Relaxed structures: In2Ga2PAs3

In In2Ga2PAs3, every In atom was replaced by Al or Sb. Each began in the structure of In2Ga2PAs3, and the atoms and the lattice relaxed within its symmetry.

Al2Ga2PAs3 (R3m), relaxed in PBEsol (VASP):
{"group": "R3m", "cell": {"a": 3.971, "c": 38.929}, "sites": [["Al", "3a", 0, 0, 0.1855], ["Al", "3a", 0, 0, 0.937], ["As", "3a", 0, 0, 0.0001], ["As", "3a", 0, 0, 0.2487], ["As", "3a", 0, 0, 0.7511], ["Ga", "3a", 0, 0, 0.4392], ["Ga", "3a", 0, 0, 0.6883], ["P", "3a", 0, 0, 0.5]]}
